YFeNb2O8 (P2/c)

The starting structure is that of YCuW2O8 (P2/c), with Cu replaced by Fe, and W replaced by Nb.

VASP relaxed the atoms and the lattice in PBE+U, with PBE PAW potentials (O, Fe_pv, Y_sv, Nb_pv), a 520 eV cutoff, Gaussian smearing of 0.05 eV, U = 5.3 eV on Fe d and 5×4×2 k-points along the computed cell's own vectors. r2SCAN was run once at that geometry, with no U, from the same starting spins. The spins are collinear and spin–orbit coupling is left out, so no moment has an orbital part. An atom's moment is the part within a sphere round it, so the atoms' moments needn't add up to the cell's. In a test, such moments on V to Ni lay typically 0.2 to 0.4 μB from measured ordered moments. In a test, a search of spin orders like the one below ended with antiparallel spins for three in four known antiferromagnets, and with parallel ones for seven in eight ferromagnets.

Computing times, on virtual CPUs of a shared Intel Xeon server
Method | k-points | Work | Runs | Total CPU time
PBE+U (VASP) | 5×4×2 | 1 cell of 24 atoms, relaxed | 5 | 2.4 h
r2SCAN (VASP) | 5×4×2 | 1 cell of 24 atoms, fixed geometry | 1 | 67 min
A total includes any relaxation, mostly from another method's geometry, and further runs for band edges, spin states, other properties or references, whose cells and meshes can differ.

The PBE+U formation energy is against the pure elements, each relaxed by the same method but with no U on Fe. It includes the fitted corrections of Wang et al. (2021) that the Materials Project uses: −0.687 eV for each O and −2.256 eV for each Fe. In a test on known compounds, such values lay typically 0.05 eV per atom from measured enthalpies, and over 0.18 in one case of ten. It doesn't show whether the crystal is stable against other compounds.

The crystal is monoclinic (P2/c). Its 24-atom cell in extended XYZ format, in Å:
24
Lattice="5.1743 0 -0.0741 0 5.8386 0 -4.7625 0 9.8894" pbc="T T T"
O 2.342 2.093 3.505
O 0.451 2.093 1.365
O -1.93 3.745 6.31
O -0.04 3.745 8.45
O -2.568 5.256 8.742
O 0.598 5.256 6.018
O 2.979 0.582 1.073
O -0.186 0.582 3.797
O -0.438 3.488 3.692
O 3.231 3.488 1.178
O 0.849 2.35 6.123
O -2.819 2.35 8.637
O 2.442 5.183 3.869
O -2.03 0.655 5.947
O 0.351 5.183 1.002
O 0.06 0.655 8.813
Fe -1.191 1.787 2.472
Fe -3.572 4.052 7.417
Y 1.397 3.935 2.435
Y -0.985 1.903 7.38
Nb 1.292 1.054 -0.013
Nb 1.501 1.054 4.883
Nb -0.88 4.785 9.828
Nb -1.09 4.785 4.932

Spin moments in μB, in the same order of atoms:
PBE+U: 0.07 0.07 −0.07 −0.07 −0.07 −0.07 0.07 0.07 0.04 0.04 −0.04 −0.04 0.00 0.00 0.00 0.00 4.32 −4.32 0.00 0.00 0.01 0.01 −0.01 −0.01
r2SCAN: 0.10 0.10 −0.10 −0.10 −0.10 −0.10 0.10 0.10 0.06 0.06 −0.06 −0.06 −0.01 0.01 −0.01 0.01 4.15 −4.15 0.00 0.00 0.01 0.01 −0.01 −0.01

Property | Method and value
Net spin moment of the 24-atom cell | PBE+U gives 0.00 μB, r2SCAN gives 0.00 μB
Formation energy | PBE+U gives −2.991 eV/atom
Volume | PBE+U gives 12.36 Å³ per atom

In PBE+U the state given has antiparallel spins that cancel, and a gap at the computed k-points. Its spins started with sizes of 5 μB on Fe. The crystal was first relaxed from a start with parallel spins, and one other pattern of signs was then tried at that geometry. That lay 9 meV per atom of Fe below the first state, so it was relaxed in its turn and is the one given. The first had parallel spins, with a net moment of 10.00 μB for this cell. So small a difference leaves the true order open. The relaxation kept the symmetry of the atoms and their starting spins. Any distortions of under 0.02 Å were then averaged out.